Trigonal W3RuN4 from first principles

W3RuN4 was built from W3MoN4 (P3m1; itself made from WN by substitution) by replacing Mo by Ru.

PBE: plane-wave DFT (VASP), gave the structure
PET-OMat-S: machine-learned potential, relaxed for itself

Computing times, on virtual CPUs of a shared server
Method | k-points | One run
PBE (VASP) | 14×14×3 | not given
rSCAN (GPAW) | 14×14×3 | 3.8 min on 8 CPUs
PET-OMat-S | n/a | under 1 s on 1 CPU
One run is the wall time to compute the 8-atom cell from scratch, at fixed geometry with those k-points, plus any analysis of its bands, orbitals and charges, which differs between methods.

The density of states is a broadened average over interpolated bands, and can be 20% or more from the value at the Fermi level itself.

The crystal is trigonal (P3m1). Its primitive cell in POSCAR format:
W3RuN4
1.0
1.4596 -2.5281 0
-2.9192 0 0
0 0 -12.7707
N Ru W
4 1 3
Direct
0.3333 0.6667 0.9854
0.6667 0.3333 0.7324
0.3333 0.6667 0.4822
0.6667 0.3333 0.2413
0.3333 0.6667 0.3237
0.3333 0.6667 0.8284
0.6667 0.3333 0.5755
0.6667 0.3333 0.0812

Property | Method and value
Formation energy (eV/atom) | PBE gives 0.044, PET-OMat-S gives −0.055
Volume per atom (Å³) | PBE gives 11.78, PET-OMat-S gives 11.77
Bulk modulus (GPa) | PET-OMat-S gives 265
Density of states at E_F (states/eV per atom) | PBE gives 0.64

It has no band gap in PBE.

At 0 K, PET-OMat-S finds no imaginary vibration in a supercell of 32 atoms. In PBE it is unstable against its elements.